Computed properties of Na3AlCSe (Ima2)

The starting structure is that of Na3AlP2 (Ibam), with P replaced by equal parts of C and Se in one ordered arrangement.

Method
We optimised the atoms and lattice with plane-wave PBEsol in GPAW, keeping the symmetry. We then ran the hybrid HSE06@PBE (GPAW) on the result. For comparison we relaxed it with the machine-learned potential MACE-MPA-0.

Computing times, on virtual CPUs of a shared server
Method | k-points | One run
PBEsol (GPAW) | 6×6×6 | 3.6 min on 2 CPUs
HSE06@PBE (GPAW) | 3×3×3 | 3.3 min on 2 CPUs
MACE-MPA-0 | n/a | under 1 s on 1 CPU
One run is the wall time to compute the 12-atom cell from scratch, at fixed geometry with those k-points, plus any analysis of its bands, orbitals and charges, which differs between methods.

A machine-learned potential finds that this structure, once disturbed, distorts and gains at least 9 meV per atom. The HSE06@PBE k-mesh misses a band edge, which was reached by a step of 0.10 eV along the PBEsol bands. The formation energy's elemental references include diamond-cubic C.

Properties
Property | Method and value
Band gap (eV) | PBEsol gives 0.52, HSE06@PBE gives 1.22
Formation energy (eV/atom) | PBEsol gives −0.149, MACE-MPA-0 gives −0.157
Volume per atom (Å³) | PBEsol gives 19.95, MACE-MPA-0 gives 20.37
Harmonic-mean electron mass (m_e) | PBEsol gives 0.169

In PBEsol the gap is indirect; the conduction edge is mainly Na s, C s and Se s.

Stability
At 0 K, MACE-MPA-0 finds it unstable, with imaginary vibration at the zone centre (down to 83i cm⁻¹).

Structure
The crystal is orthorhombic (Ima2). Its primitive cell in POSCAR format:
Na3AlCSe
1.0
-2.866 -6.3401 -3.2934
2.866 6.3401 -3.2934
2.866 -6.3401 3.2934
C Na Al Se
2 6 2 2
Direct
0.4914 0.6621 0.3293
0.3328 0.1621 0.6707
0.7136 0.2136 0.5
0.7136 0.7136 0
0.9012 0.8707 0.5305
0.2866 0.7098 0.0768
0.3402 0.3707 0.4695
0.6331 0.2098 0.9232
0.2788 0.2788 0
0.2788 0.7788 0.5
0.9 0.265 0.135
0.13 0.765 0.865